Relaxed structures: CsNaSe

In CsNaSe, every Se atom was replaced by S or Te. Each began in the structure of CsNaSe, and the atoms and the lattice relaxed within its symmetry.

CsNaSe (P4/nmm), relaxed in PBE (VASP):
{"group": "P4/nmm", "origin": 2, "cell": {"a": 5.03, "c": 8.228}, "sites": [["Cs", "2c", 0.25, 0.25, 0.3468], ["Na", "2a", 0.25, 0.75, 0], ["Se", "2c", 0.25, 0.25, 0.8039]]}

CsNaS (P4/nmm), relaxed in PBE (VASP):
{"group": "P4/nmm", "origin": 2, "cell": {"a": 4.838, "c": 7.973}, "sites": [["Cs", "2c", 0.25, 0.25, 0.3482], ["Na", "2a", 0.25, 0.75, 0], ["S", "2c", 0.25, 0.25, 0.8073]]}

CsNaS (P4/nmm), relaxed in r2SCAN (GPAW):
{"group": "P4/nmm", "origin": 2, "cell": {"a": 4.809, "c": 7.88}, "sites": [["Cs", "2c", 0.25, 0.25, 0.3503], ["Na", "2a", 0.25, 0.75, 0], ["S", "2c", 0.25, 0.25, 0.8087]]}

CsNaTe (P4/nmm), relaxed in PBE (VASP):
{"group": "P4/nmm", "origin": 2, "cell": {"a": 5.355, "c": 8.672}, "sites": [["Cs", "2c", 0.25, 0.25, 0.3426], ["Na", "2a", 0.25, 0.75, 0], ["Te", "2c", 0.25, 0.25, 0.7993]]}

CsNaTe (P4/nmm), held on the lattice of CsNaSe, relaxed in PBE (VASP):
{"group": "P4/nmm", "origin": 2, "cell": {"a": 5.03, "c": 8.228}, "sites": [["Cs", "2c", 0.25, 0.25, 0.3492], ["Na", "2a", 0.25, 0.75, 0], ["Te", "2c", 0.25, 0.25, 0.7937]]}

CsNaTe (P4/nmm), held on the lattice of CsNaSe, relaxed in r2SCAN (GPAW):
{"group": "P4/nmm", "origin": 2, "cell": {"a": 4.993, "c": 8.134}, "sites": [["Cs", "2c", 0.25, 0.25, 0.3505], ["Na", "2a", 0.25, 0.75, 0], ["Te", "2c", 0.25, 0.25, 0.7959]]}
